Relaxed structures: W3Mo2Si10

A uniaxial stress strained W3Mo2Si10 along [010]. Positive strain is tensile. Indices refer to the conventional cell of the ordered crystal (C2/m). On the tetragonal axes of the simpler crystal in which Mo and W aren't told apart, [010] is of the type <100>. The atoms and the rest of the lattice relaxed, so that the only stress is the imposed one.

W3Mo2Si10 (C2/m), relaxed in PBEsol (VASP):
{"group": "C2/m", "cell": {"a": 12.381, "b": 3.2, "c": 10.104, "beta": 90.13}, "sites": [["Mo", "4i", 0.1999, 0, 0.8], ["Si", "4i", 0.0339, 0.5, 0.8009], ["Si", "4i", 0.0662, 0, 0.5994], ["Si", "4i", 0.1343, 0, 0.2005], ["Si", "4i", 0.1663, 0.5, 0.9988], ["Si", "4i", 0.2338, 0.5, 0.6011], ["W", "2a", 0, 0, 0], ["W", "4i", 0.1, 0.5, 0.4]]}

W3Mo2Si10 (C2/m), +1% uniaxial strain along [010], relaxed in PBEsol (VASP):
{"group": "C2/m", "cell": {"a": 12.355, "b": 3.232, "c": 10.086, "beta": 90.06}, "sites": [["Mo", "4i", 0.1999, 0, 0.8001], ["Si", "4i", 0.0339, 0.5, 0.8009], ["Si", "4i", 0.0662, 0, 0.5993], ["Si", "4i", 0.1343, 0, 0.2005], ["Si", "4i", 0.1663, 0.5, 0.9988], ["Si", "4i", 0.2339, 0.5, 0.6011], ["W", "2a", 0, 0, 0], ["W", "4i", 0.0999, 0.5, 0.4]]}

W3Mo2Si10 (C2/m), +2% uniaxial strain along [010], relaxed in PBEsol (VASP):
{"group": "C2/m", "cell": {"a": 12.33, "b": 3.264, "c": 10.069, "beta": 90.01}, "sites": [["Mo", "4i", 0.1999, 0, 0.1999], ["Si", "4i", 0.034, 0.5, 0.199], ["Si", "4i", 0.0662, 0, 0.4007], ["Si", "4i", 0.1343, 0, 0.7994], ["Si", "4i", 0.1662, 0.5, 0.0012], ["Si", "4i", 0.2339, 0.5, 0.3989], ["W", "2a", 0, 0, 0], ["W", "4i", 0.0999, 0.5, 0.5999]]}

W3Mo2Si10 (C2/m), +3% uniaxial strain along [010], relaxed in PBEsol (VASP):
{"group": "C2/m", "cell": {"a": 12.306, "b": 3.296, "c": 10.052, "beta": 90.08}, "sites": [["Mo", "4i", 0.1999, 0, 0.1999], ["Si", "4i", 0.034, 0.5, 0.1989], ["Si", "4i", 0.0661, 0, 0.4007], ["Si", "4i", 0.1343, 0, 0.7993], ["Si", "4i", 0.1662, 0.5, 0.0012], ["Si", "4i", 0.234, 0.5, 0.3989], ["W", "2a", 0, 0, 0], ["W", "4i", 0.0999, 0.5, 0.5999]]}

W3Mo2Si10 (C2/m), +3% uniaxial strain along [010], other dimensions held, relaxed in PBEsol (VASP):
{"group": "C2/m", "cell": {"a": 12.381, "b": 3.296, "c": 10.104, "beta": 90.13}, "sites": [["Mo", "4i", 0.1999, 0, 0.8001], ["Si", "4i", 0.034, 0.5, 0.8012], ["Si", "4i", 0.0661, 0, 0.5992], ["Si", "4i", 0.1344, 0, 0.2008], ["Si", "4i", 0.1661, 0.5, 0.9987], ["Si", "4i", 0.234, 0.5, 0.6012], ["W", "2a", 0, 0, 0], ["W", "4i", 0.0999, 0.5, 0.4001]]}
